Na2Cu2SeTe (P-6m2)

The starting structure is a calculated one from the Open Quantum Materials Database.

HSE06: hybrid DFT (VASP), gave the structure
r2SCAN: meta-GGA DFT (VASP), relaxed for itself
PET-MAD-S 1.6: machine-learned potential, relaxed for itself

Computing times, on virtual CPUs of a shared Intel Xeon server
Method | k-points | One run
HSE06 (VASP) | 7×7×3 | not given
r2SCAN (VASP) | 8×8×3 | not given
r2SCAN+D3(BJ) (GPAW) | 8×8×3 | 89 s on 2 CPUs
OFR2 (VASP) | 8×8×3 | not given
HSEsol (VASP) | 4×4×2 | not given
PET-MAD-S 1.6 | n/a | under 1 s on 1 CPU
One run is the wall time to compute the 6-atom cell from scratch, at fixed geometry with those k-points, plus any analysis of its bands, orbitals and charges, which differs between methods. Semilocal runs correct the energies, forces and stresses of HSE06 (VASP) for a coarse k-mesh, and a single run's time leaves them out.

Spin-orbit coupling is left out of the properties listed below, though the crystal holds Te.

Band gap (eV): HSE06 gives 0.68, r2SCAN gives 0.11
Formation energy (eV/atom): HSE06 gives −0.700, r2SCAN gives −0.654, PET-MAD-S 1.6 gives −0.658
Volume per atom (Å³): HSE06 gives 22.44, r2SCAN gives 21.84, PET-MAD-S 1.6 gives 21.85
Bulk modulus (GPa): PET-MAD-S 1.6 gives 41
Shear modulus (GPa): PET-MAD-S 1.6 gives 22
Debye temperature from elasticity (K): PET-MAD-S 1.6 gives 255

In HSE06 the valence edge is mainly Te p and Cu d; the conduction edge is mainly Cu s and Se s. Local-orbital WC in the program SIESTA disagrees on the formation energy, giving −0.474 eV/atom.

At 0 K, PBEsol in the program VASP finds no imaginary vibration at the zone centre.

data_Na2Cu2SeTe
_symmetry_space_group_name_H-M 'P-6m2'
_symmetry_Int_Tables_number 187
_cell_length_a 4.299
_cell_length_b 4.299
_cell_length_c 8.414
_cell_angle_alpha 90
_cell_angle_beta 90
_cell_angle_gamma 120
loop_
_atom_site_label
_atom_site_fract_x
_atom_site_fract_y
_atom_site_fract_z
Na1 0 0 0.2384
Cu1 0.3333 0.6667 0
Cu2 0.6667 0.3333 0.5
Se1 0.6667 0.3333 0
Te1 0.3333 0.6667 0.5